Relaxed structures: Cs2NaInCl6

In Cs2NaInCl6, every In atom was replaced by Al or Sb. Each began in the structure of Cs2NaInCl6, and the atoms and the lattice relaxed within its symmetry.

Cs2NaSbCl6 (Fm-3m), relaxed in PBEsol (Quantum ESPRESSO):
{"group": "Fm-3m", "cell": {"a": 10.713}, "sites": [["Cl", "24e", 0, 0, 0.2458], ["Cs", "8c", 0.25, 0.25, 0.25], ["Na", "4b", 0, 0, 0.5], ["Sb", "4a", 0, 0, 0]]}
